Relaxed structures: In5PAsSb3

In In5PAsSb3, every In atom was replaced by Al or Ga. Each began in the structure of In5PAsSb3, and the atoms and the lattice relaxed within its symmetry.

In5PAsSb3 (R3m), relaxed in r2SCAN (our DFT code):
{"group": "R3m", "cell": {"a": 4.483, "c": 54.995}, "sites": [["As", "3a", 0, 0, 0.5488], ["In", "3a", 0, 0, 0.0004], ["In", "3a", 0, 0, 0.2009], ["In", "3a", 0, 0, 0.4042], ["In", "3a", 0, 0, 0.5969], ["In", "3a", 0, 0, 0.7972], ["P", "3a", 0, 0, 0.7505], ["Sb", "3a", 0, 0, 0.1493], ["Sb", "3a", 0, 0, 0.3526], ["Sb", "3a", 0, 0, 0.9491]]}

In5PAsSb3 (R3m), relaxed in LDA (VASP):
{"group": "R3m", "cell": {"a": 4.42, "c": 54.241}, "sites": [["As", "3a", 0, 0, 0.5487], ["In", "3a", 0, 0, 0.0005], ["In", "3a", 0, 0, 0.2008], ["In", "3a", 0, 0, 0.4044], ["In", "3a", 0, 0, 0.5969], ["In", "3a", 0, 0, 0.797], ["P", "3a", 0, 0, 0.7504], ["Sb", "3a", 0, 0, 0.1493], ["Sb", "3a", 0, 0, 0.3527], ["Sb", "3a", 0, 0, 0.9492]]}

In5PAsSb3 (R3m), relaxed in HSE06 (our DFT code):
{"group": "R3m", "cell": {"a": 4.478, "c": 54.934}, "sites": [["As", "3a", 0, 0, 0.4511], ["In", "3a", 0, 0, 0.2028], ["In", "3a", 0, 0, 0.403], ["In", "3a", 0, 0, 0.5958], ["In", "3a", 0, 0, 0.7992], ["In", "3a", 0, 0, 0.9996], ["P", "3a", 0, 0, 0.2495], ["Sb", "3a", 0, 0, 0.0509], ["Sb", "3a", 0, 0, 0.6475], ["Sb", "3a", 0, 0, 0.8507]]}

Ga5PAsSb3 (R3m), relaxed in r2SCAN (our DFT code):
{"group": "R3m", "cell": {"a": 4.182, "c": 51.231}, "sites": [["As", "3a", 0, 0, 0.549], ["Ga", "3a", 0, 0, 0.0005], ["Ga", "3a", 0, 0, 0.2008], ["Ga", "3a", 0, 0, 0.4044], ["Ga", "3a", 0, 0, 0.5969], ["Ga", "3a", 0, 0, 0.797], ["P", "3a", 0, 0, 0.7509], ["Sb", "3a", 0, 0, 0.1491], ["Sb", "3a", 0, 0, 0.3525], ["Sb", "3a", 0, 0, 0.949]]}

Ga5PAsSb3 (R3m), relaxed in LDA (VASP):
{"group": "R3m", "cell": {"a": 4.134, "c": 50.665}, "sites": [["As", "3a", 0, 0, 0.4512], ["Ga", "3a", 0, 0, 0.2031], ["Ga", "3a", 0, 0, 0.4033], ["Ga", "3a", 0, 0, 0.5954], ["Ga", "3a", 0, 0, 0.7992], ["Ga", "3a", 0, 0, 0.9995], ["P", "3a", 0, 0, 0.2492], ["Sb", "3a", 0, 0, 0.051], ["Sb", "3a", 0, 0, 0.6473], ["Sb", "3a", 0, 0, 0.8509]]}

Ga5PAsSb3 (R3m), relaxed in HSE06 (our DFT code):
{"group": "R3m", "cell": {"a": 4.187, "c": 51.31}, "sites": [["As", "3a", 0, 0, 0.451], ["Ga", "3a", 0, 0, 0.2029], ["Ga", "3a", 0, 0, 0.403], ["Ga", "3a", 0, 0, 0.5958], ["Ga", "3a", 0, 0, 0.7992], ["Ga", "3a", 0, 0, 0.9995], ["P", "3a", 0, 0, 0.2491], ["Sb", "3a", 0, 0, 0.051], ["Sb", "3a", 0, 0, 0.6476], ["Sb", "3a", 0, 0, 0.8509]]}

Ga5PAsSb3 (R3m), held on the lattice of In5PAsSb3, relaxed in r2SCAN (our DFT code):
{"group": "R3m", "cell": {"a": 4.483, "c": 54.996}, "sites": [["As", "3a", 0, 0, 0.4504], ["Ga", "3a", 0, 0, 0.2029], ["Ga", "3a", 0, 0, 0.403], ["Ga", "3a", 0, 0, 0.5957], ["Ga", "3a", 0, 0, 0.7993], ["Ga", "3a", 0, 0, 0.9995], ["P", "3a", 0, 0, 0.2481], ["Sb", "3a", 0, 0, 0.0515], ["Sb", "3a", 0, 0, 0.6481], ["Sb", "3a", 0, 0, 0.8514]]}

Ga5PAsSb3 (R3m), held on the lattice of In5PAsSb3, relaxed in HSE06 (our DFT code):
{"group": "R3m", "cell": {"a": 4.478, "c": 54.934}, "sites": [["As", "3a", 0, 0, 0.4505], ["Ga", "3a", 0, 0, 0.2029], ["Ga", "3a", 0, 0, 0.4029], ["Ga", "3a", 0, 0, 0.5958], ["Ga", "3a", 0, 0, 0.7993], ["Ga", "3a", 0, 0, 0.9995], ["P", "3a", 0, 0, 0.2482], ["Sb", "3a", 0, 0, 0.0514], ["Sb", "3a", 0, 0, 0.6481], ["Sb", "3a", 0, 0, 0.8514]]}
